MgRuZn (Imma)

MgRuZn was built from MgIrZn (Imma) by replacing Ir by Ru.

How was it computed?
r2SCAN: meta-GGA DFT (our DFT code), gave the structure
PBEsol: plane-wave DFT (our DFT code), relaxed for itself

Computing times, on virtual CPUs of a shared Intel Xeon server
Method | k-points | One run
r2SCAN (our DFT code) | 10×10×10 | 2.5 min on 1 CPU
PBEsol (our DFT code) | 10×10×10 | 96 s on 1 CPU
SCAN+rVV10 (VASP) | 10×10×10 | not given
rSCAN (VASP) | 10×10×10 | not given
HSE06 (our DFT code) | 8×8×8 | 2 min on 6 CPUs
PBEsol+DMFT (w2dynamics) | 8×8×8 | not given
One run is the wall time to compute the 6-atom cell from scratch, at fixed geometry with those k-points, plus any analysis of its bands, orbitals and charges, which differs between methods. DMFT's k-points and times are for primitive cells, which can have fewer atoms, and one run covers its bands and all the iterations of its loop.

The plasma energy is the unscreened one, from the bands' slopes on the Fermi surface, which was sampled on a fine grid of its own, and not on the k-mesh. It is not the plasmon's energy, which is shifted by transitions between bands. Among metals that have been measured, Drude fits to optical data mostly come within 10% of such values for simple and noble metals. They are up to about 40% lower for transition metals and their compounds, and lower still for strongly correlated ones. The mean over directions is a root mean square. The resistivity is only the part that phonons cause in a perfect, ordered crystal, by the Boltzmann equation with harmonic phonons and no thermal expansion. In tests, half of 74 compounds measured 1.1 to 2 times r2SCAN's value, or 1.2 to 2.1 times PBEsol's, in part from their defects. A quarter measured more, carbides often several times as much, and a few about a third less than was computed. The mean over directions is the inverse of the mean conductivity, and is near a polycrystal's value.

Where are the atoms?
The crystal is orthorhombic, Imma (No. 74), with a = 5.039 Å, b = 5.051 Å, c = 7.395 Å. Its sites are Mg 4e (0, 1/4, 0.116); Zn 4b (0, 0, 1/2); Ru 4d (1/4, 1/4, 3/4).

What is known of its stability?
At 0 K, r2SCAN finds no imaginary vibration in a supercell of 384 atoms.

What does the calculation predict?
Property | r2SCAN | PBEsol
Formation energy (eV/atom) | −0.128 | −0.080
Volume per atom (Å³) | 15.69 | 15.50
Resistivity from phonons at 300 K (mean over directions), in μΩ cm | 16.2 | 14.9
Drude plasma energy (mean over directions), in eV | 5.24 | 5.18

It has no band gap in r2SCAN. It has none in HSE06 either. Dynamical mean-field theory (PBEsol+DMFT in w2dynamics; U = 4.7 eV and J = 0.62 eV on Ru d) describes the paramagnet at 600 K. Such results depend on U and J. The paramagnet is a Fermi liquid. It has a mass enhancement of 1.2 and no large unscreened d moment.